Relaxed structures: W2Ir3Zn

In W2Ir3Zn, every W atom was replaced by Mn or Re. Each began in the structure of W2Ir3Zn, and the atoms and the lattice relaxed within its symmetry.

W2Ir3Zn (P4/mmm), relaxed in LDA (Quantum ESPRESSO):
{"group": "P4/mmm", "cell": {"a": 2.773, "c": 10.978}, "sites": [["Ir", "1c", 0.5, 0.5, 0], ["Ir", "2h", 0.5, 0.5, 0.3398], ["W", "2g", 0, 0, 0.1754], ["Zn", "1b", 0, 0, 0.5]]}

Re2Ir3Zn (P4/mmm), relaxed in LDA (Quantum ESPRESSO):
{"group": "P4/mmm", "cell": {"a": 2.725, "c": 11.14}, "sites": [["Ir", "1c", 0.5, 0.5, 0], ["Ir", "2h", 0.5, 0.5, 0.3339], ["Re", "2g", 0, 0, 0.1738], ["Zn", "1b", 0, 0, 0.5]]}

Re2Ir3Zn (P4/mmm), relaxed in r2SCAN (VASP):
{"group": "P4/mmm", "cell": {"a": 2.753, "c": 11.278}, "sites": [["Ir", "1c", 0.5, 0.5, 0], ["Ir", "2h", 0.5, 0.5, 0.3322], ["Re", "2g", 0, 0, 0.1735], ["Zn", "1b", 0, 0, 0.5]]}

Mn2Ir3Zn (P4/mmm), held on the lattice of W2Ir3Zn, spin-polarized, relaxed in PBEsol (VASP):
{"group": "P4/mmm", "cell": {"a": 2.791, "c": 11.076}, "sites": [["Ir", "1c", 0.5, 0.5, 0], ["Ir", "2h", 0.5, 0.5, 0.3173], ["Mn", "2g", 0, 0, 0.1654], ["Zn", "1b", 0, 0, 0.5]]}
